Computed properties of Cd4PbSn3S8 (Pmm2)

Cd4PbSn3S8 was built from Pb5Sn3S8 (Pmm2; itself made from PbS by substitution) by replacing 80% of the Pb by Cd in an ordered pattern.

The geometry is from r2SCAN (VASP, 450 eV cutoff) under symmetry constraints. Single-point runs followed with the hybrid HSE06 (VASP). Values from PBEsol (GPAW) follow a separate relaxation.

Computing times, on virtual CPUs of a shared AMD EPYC server
Method | k-points | One run
r2SCAN (VASP) | 7×2×3 | not given
r2SCAN (GPAW) | 7×2×3 | 12 min on 8 CPUs
PBEsol (GPAW) | 7×2×3 | 8.6 min on 4 CPUs
SCAN+rVV10 (VASP) | 7×2×3 | not given
revM06 (VASP) | 4×1×2 | not given
HSE06 (VASP) | 4×1×2 | not given
One run is the wall time to compute the 16-atom cell from scratch, at fixed geometry with those k-points, plus any analysis of its bands, orbitals and charges, which differs between methods.

Spin-orbit coupling is left out of the properties listed below, though the crystal holds Pb. The formation energy's elemental references include the S8 molecule.

The crystal is orthorhombic (Pmm2). Its primitive cell in POSCAR format:
Cd4PbSn3S8
1.0
3.9906 0 0
0 11.4385 0
0 0 7.9812
S Sn Cd Pb
8 3 4 1
Direct
0 0.7409 0.5186
0.5 0.5 0.2661
0 0.2457 0.9874
0.5 0 0.7674
0 0.7543 0.9874
0.5 0.5 0.7425
0 0.2591 0.5186
0.5 0 0.2287
0.5 0.2521 0.2479
0.5 0.7479 0.2479
0 0.5 0.9885
0 0 0.9968
0.5 0.7499 0.7497
0 0.5 0.4993
0.5 0.2501 0.7497
0 0 0.5038

Cd has 6 S at 2.71 to 2.86 Å; Sn has 6 S at 2.80 to 2.98 Å; Pb has 6 S at 2.90 to 2.97 Å.

At 0 K, the machine-learned potential PET-OMat-S finds it unstable, with imaginary vibration at the zone centre (down to 73i cm⁻¹). Its r2SCAN energy of mixing from Pb5Sn3S8 and Cd5Sn3S8 in the Pmm2 structure is +5 meV/atom.

Method | Band gap (eV) | Formation energy (eV/atom) | Volume per atom (Å³)
r2SCAN | 0.28 | −0.571 | 22.77
HSE06 | 0.69 | n/a | n/a
PBEsol | 0.00 | −0.503 | 21.90

revM06 typically makes a semiconductor's gap 1.3 eV too wide. The hybrid revM06 in the program VASP disagrees on the band gap, giving 2.17 eV.